Relaxed structures: V3Au

A uniaxial stress strained V3Au along [001]. Positive strain is tensile. The atoms and the rest of the lattice relaxed, so that the only stress is the imposed one.

V3Au (Pm-3n), relaxed in r2SCAN (VASP):
{"group": "Pm-3n", "cell": {"a": 4.845}, "sites": [["Au", "2a", 0, 0, 0], ["V", "6c", 0, 0.5, 0.25]]}

V3Au (Pm-3n), relaxed in LDA (GPAW):
{"group": "Pm-3n", "cell": {"a": 4.778}, "sites": [["Au", "2a", 0, 0, 0], ["V", "6c", 0, 0.5, 0.25]]}

V3Au (Pm-3n), relaxed in MS-PBEl (VASP):
{"group": "Pm-3n", "cell": {"a": 4.838}, "sites": [["Au", "2a", 0, 0, 0], ["V", "6c", 0, 0.5, 0.25]]}

V3Au (Pm-3n), -1% uniaxial strain along [001], relaxed in r2SCAN (VASP):
{"group": "P4_2/mmc", "cell": {"a": 4.856, "c": 4.796}, "sites": [["Au", "2c", 0, 0.5, 0], ["V", "2e", 0, 0, 0.25], ["V", "4k", 0.2517, 0.5, 0.5]]}

V3Au (Pm-3n), -1% uniaxial strain along [001], relaxed in PBEsol (VASP):
{"group": "P4_2/mmc", "cell": {"a": 4.82, "c": 4.76}, "sites": [["Au", "2c", 0, 0.5, 0], ["V", "2e", 0, 0, 0.25], ["V", "4k", 0.2519, 0.5, 0.5]]}

V3Au (Pm-3n), -1% uniaxial strain along [001], relaxed in MS-PBEl (VASP):
{"group": "P4_2/mmc", "cell": {"a": 4.851, "c": 4.79}, "sites": [["Au", "2c", 0, 0.5, 0], ["V", "2e", 0, 0, 0.25], ["V", "4k", 0.2537, 0.5, 0.5]]}

V3Au (Pm-3n), -0.5% uniaxial strain along [001], relaxed in r2SCAN (VASP):
{"group": "P4_2/mmc", "cell": {"a": 4.85, "c": 4.82}, "sites": [["Au", "2c", 0, 0.5, 0], ["V", "2e", 0, 0, 0.25], ["V", "4k", 0.2509, 0.5, 0.5]]}

V3Au (Pm-3n), -0.5% uniaxial strain along [001], relaxed in PBEsol (VASP):
{"group": "P4_2/mmc", "cell": {"a": 4.814, "c": 4.784}, "sites": [["Au", "2c", 0, 0.5, 0], ["V", "2e", 0, 0, 0.25], ["V", "4k", 0.251, 0.5, 0.5]]}

V3Au (Pm-3n), -0.5% uniaxial strain along [001], relaxed in MS-PBEl (VASP):
{"group": "P4_2/mmc", "cell": {"a": 4.845, "c": 4.814}, "sites": [["Au", "2c", 0, 0.5, 0], ["V", "2e", 0, 0, 0.25], ["V", "4k", 0.2523, 0.5, 0.5]]}

V3Au (Pm-3n), +0.5% uniaxial strain along [001], relaxed in r2SCAN (VASP):
{"group": "P4_2/mmc", "cell": {"a": 4.839, "c": 4.869}, "sites": [["Au", "2c", 0, 0.5, 0], ["V", "2e", 0, 0, 0.25], ["V", "4k", 0.2492, 0.5, 0.5]]}

V3Au (Pm-3n), +0.5% uniaxial strain along [001], relaxed in PBEsol (VASP):
{"group": "P4_2/mmc", "cell": {"a": 4.801, "c": 4.832}, "sites": [["Au", "2c", 0, 0.5, 0], ["V", "2e", 0, 0, 0.25], ["V", "4k", 0.249, 0.5, 0.5]]}

V3Au (Pm-3n), +0.5% uniaxial strain along [001], relaxed in MS-PBEl (VASP):
{"group": "P4_2/mmc", "cell": {"a": 4.832, "c": 4.863}, "sites": [["Au", "2c", 0, 0.5, 0], ["V", "2e", 0, 0, 0.25], ["V", "4k", 0.2479, 0.5, 0.5]]}

V3Au (Pm-3n), +1% uniaxial strain along [001], relaxed in r2SCAN (VASP):
{"group": "P4_2/mmc", "cell": {"a": 4.834, "c": 4.893}, "sites": [["Au", "2c", 0, 0.5, 0], ["V", "2e", 0, 0, 0.25], ["V", "4k", 0.2484, 0.5, 0.5]]}

V3Au (Pm-3n), +1% uniaxial strain along [001], relaxed in PBEsol (VASP):
{"group": "P4_2/mmc", "cell": {"a": 4.795, "c": 4.856}, "sites": [["Au", "2c", 0, 0.5, 0], ["V", "2e", 0, 0, 0.25], ["V", "4k", 0.2479, 0.5, 0.5]]}

V3Au (Pm-3n), +1% uniaxial strain along [001], relaxed in LDA (GPAW):
{"group": "P4_2/mmc", "cell": {"a": 4.766, "c": 4.826}, "sites": [["Au", "2c", 0, 0.5, 0], ["V", "2e", 0, 0, 0.25], ["V", "4k", 0.2482, 0.5, 0.5]]}

V3Au (Pm-3n), +1% uniaxial strain along [001], relaxed in MS-PBEl (VASP):
{"group": "P4_2/mmc", "cell": {"a": 4.826, "c": 4.887}, "sites": [["Au", "2c", 0, 0.5, 0], ["V", "2e", 0, 0, 0.25], ["V", "4k", 0.2465, 0.5, 0.5]]}

V3Au (Pm-3n), +1% uniaxial strain along [001], other dimensions held, relaxed in r2SCAN (VASP):
{"group": "P4_2/mmc", "cell": {"a": 4.845, "c": 4.893}, "sites": [["Au", "2c", 0, 0.5, 0], ["V", "2e", 0, 0, 0.25], ["V", "4k", 0.2487, 0.5, 0.5]]}

V3Au (Pm-3n), +1% uniaxial strain along [001], other dimensions held, relaxed in PBEsol (VASP):
{"group": "P4_2/mmc", "cell": {"a": 4.808, "c": 4.856}, "sites": [["Au", "2c", 0, 0.5, 0], ["V", "2e", 0, 0, 0.25], ["V", "4k", 0.2484, 0.5, 0.5]]}

V3Au (Pm-3n), +1% uniaxial strain along [001], other dimensions held, relaxed in MS-PBEl (VASP):
{"group": "P4_2/mmc", "cell": {"a": 4.838, "c": 4.887}, "sites": [["Au", "2c", 0, 0.5, 0], ["V", "2e", 0, 0, 0.25], ["V", "4k", 0.247, 0.5, 0.5]]}
